Magnetic moments of Gd3ReO7 (Cmcm)

The starting structure is Materials Project mp-31101.

VASP relaxed the atoms and the lattice in PBE+U, with PBE PAW potentials (O, Gd, Re), a 520 eV cutoff, Gaussian smearing of 0.05 eV, U = 6 eV on Gd f and 4×4×3 k-points along the computed cell's own vectors. The spins are collinear and spin–orbit coupling is left out, so no moment has an orbital part. An atom's moment is the part within a sphere round it, so the atoms' moments needn't add up to the cell's. In a test, a search of spin orders like the one below ended with antiparallel spins for three in four known antiferromagnets, and with parallel ones for seven in eight ferromagnets.

Computing times, on virtual CPUs of a shared Intel Xeon server
Method | k-points | Work | Runs | Total CPU time
PBE+U (VASP) | 4×4×3 | 1 cell of 22 atoms, relaxed | 6 | 24 h
A total includes any relaxation, mostly from another method's geometry, and further runs for band edges, spin states, other properties or references, whose cells and meshes can differ.

The PBE+U formation energy is against the pure elements, each relaxed by the same method. It includes the fitted corrections of Wang et al. (2021) that the Materials Project uses: −0.687 eV for each O. In a test on known compounds, such values lay typically 0.05 eV per atom from measured enthalpies, and over 0.18 in one case of ten. It doesn't show whether the crystal is stable against other compounds.

The crystal is orthorhombic (Cmcm). Its 22-atom cell in JSON:
{"lattice_angstrom": [[5.3729, -3.7598, 0.0], [5.3729, 3.7598, 0.0], [0.0, 0.0, 7.5208]], "species": ["O", "O", "O", "O", "O", "O", "O", "O", "O", "O", "O", "O", "O", "O", "Gd", "Gd", "Gd", "Gd", "Gd", "Gd", "Re", "Re"], "fractional": [[0.6531, 0.6132, 0.75], [0.3469, 0.3868, 0.25], [0.3868, 0.3469, 0.75], [0.6132, 0.6531, 0.25], [0.9318, 0.3201, 0.0269], [0.0682, 0.6799, 0.5269], [0.6799, 0.0682, 0.4731], [0.3201, 0.9318, 0.9731], [0.0444, 0.9556, 0.25], [0.9556, 0.0444, 0.75], [0.6799, 0.0682, 0.0269], [0.3201, 0.9318, 0.5269], [0.9318, 0.3201, 0.4731], [0.0682, 0.6799, 0.9731], [0.5, 0.5, 0.0], [0.5, 0.5, 0.5], [0.0187, 0.4478, 0.75], [0.9813, 0.5522, 0.25], [0.5522, 0.9813, 0.75], [0.4478, 0.0187, 0.25], [0.0, 0.0, 0.0], [0.0, 0.0, 0.5]]}

Spin moments in μB, in the same order of atoms:
PBE+U: −0.03 −0.03 −0.03 −0.03 0.04 0.04 0.04 0.04 −0.01 −0.01 0.04 0.04 0.04 0.04 6.85 6.85 6.85 6.85 6.85 6.85 1.18 1.18

Net spin moment of the 22-atom cell: PBE+U gives 45.17 μB
Formation energy: PBE+U gives −3.278 eV/atom
Volume: PBE+U gives 13.81 Å³ per atom

In PBE+U the state given has parallel spins, and no gap or one of under 0.1 eV. Its spins started with sizes of 7 μB on Gd and 1 μB on Re. The crystal was first relaxed from a start with parallel spins, and two other patterns of signs were then tried at that geometry. The first state is the one given. The nearest other had antiparallel spins that don't cancel, with a net moment of 10.81 μB for this cell, and lay within 1 meV per atom of Gd or Re of it, above or below. So small a difference leaves the true order open. The relaxation kept the symmetry of the atoms and their starting spins. Any distortions of under 0.02 Å were then averaged out.

The measured lattice constant a is 10.593 Å (Hinatsu et al., 2004), while PBE+U gives 10.746 Å. The measured lattice constant b is 7.3955 Å (Hinatsu et al., 2004), while PBE+U gives 7.520 Å. The measured lattice constant c is 7.4534 Å (Hinatsu et al., 2004), while PBE+U gives 7.521 Å.